Relaxed structures: PuSb

The crystal structure of PuSb was changed from Pm-3m to rocksalt, NiAs type or P4/mmm. The composition was held, and the atoms and the lattice relaxed within each structure's symmetry.

PuSb (Pm-3m), spin-polarized, unstable to distortion according to a learned potential, relaxed in PBEsol (our DFT code):
{"group": "Pm-3m", "cell": {"a": 3.701}, "sites": [["Pu", "1a", 0, 0, 0], ["Sb", "1b", 0.5, 0.5, 0.5]]}

PuSb (Pm-3m), spin-polarized, unstable to distortion according to a learned potential, relaxed in LDA (VASP):
{"group": "Pm-3m", "cell": {"a": 3.651}, "sites": [["Pu", "1a", 0, 0, 0], ["Sb", "1b", 0.5, 0.5, 0.5]]}

PuSb (Pm-3m), spin-polarized, unstable to distortion according to a learned potential, relaxed in TM (VASP):
{"group": "Pm-3m", "cell": {"a": 3.71}, "sites": [["Pu", "1a", 0, 0, 0], ["Sb", "1b", 0.5, 0.5, 0.5]]}

PuSb (Pm-3m), spin-polarized, unstable to distortion according to a learned potential, relaxed in r2SCAN (VASP):
{"group": "Pm-3m", "cell": {"a": 3.792}, "sites": [["Pu", "1a", 0, 0, 0], ["Sb", "1b", 0.5, 0.5, 0.5]]}

PuSb (Fm-3m), spin-polarized, relaxed in LDA (VASP):
{"group": "Fm-3m", "cell": {"a": 6.079}, "sites": [["Pu", "4a", 0, 0, 0], ["Sb", "4b", 0, 0, 0.5]]}

PuSb (Fm-3m), spin-polarized, relaxed in TM (VASP):
{"group": "Fm-3m", "cell": {"a": 6.161}, "sites": [["Pu", "4a", 0, 0, 0], ["Sb", "4b", 0, 0, 0.5]]}

PuSb (P63/mmc), spin-polarized, relaxed in LDA (VASP):
{"group": "P6_3/mmc", "cell": {"a": 4.375, "c": 6.957}, "sites": [["Pu", "2a", 0, 0, 0], ["Sb", "2c", "1/3", "2/3", 0.25]]}

PuSb (P63/mmc), spin-polarized, relaxed in TM (VASP):
{"group": "P6_3/mmc", "cell": {"a": 4.358, "c": 7.344}, "sites": [["Pu", "2a", 0, 0, 0], ["Sb", "2c", "1/3", "2/3", 0.25]]}

PuSb (P63/mmc), spin-polarized, relaxed in r2SCAN (VASP):
{"group": "P6_3/mmc", "cell": {"a": 4.445, "c": 7.477}, "sites": [["Pu", "2a", 0, 0, 0], ["Sb", "2c", "1/3", "2/3", 0.25]]}

PuSb (P4/mmm), spin-polarized, unstable to distortion according to a learned potential, relaxed in LDA (VASP):
{"group": "P4/mmm", "cell": {"a": 3.403, "c": 4.141}, "sites": [["Pu", "1a", 0, 0, 0], ["Sb", "1d", 0.5, 0.5, 0.5]]}

PuSb (P4/mmm), spin-polarized, unstable to distortion according to a learned potential, relaxed in TM (VASP):
{"group": "P4/mmm", "cell": {"a": 3.42, "c": 4.22}, "sites": [["Pu", "1a", 0, 0, 0], ["Sb", "1d", 0.5, 0.5, 0.5]]}

PuSb (P4/mmm), spin-polarized, unstable to distortion according to a learned potential, relaxed in r2SCAN (VASP) (doubtful: it relaxed to a cell whose proportions differ from the given one's by over 8%):
{"group": "P4/mmm", "cell": {"a": 3.641, "c": 4.088}, "sites": [["Pu", "1a", 0, 0, 0], ["Sb", "1d", 0.5, 0.5, 0.5]]}
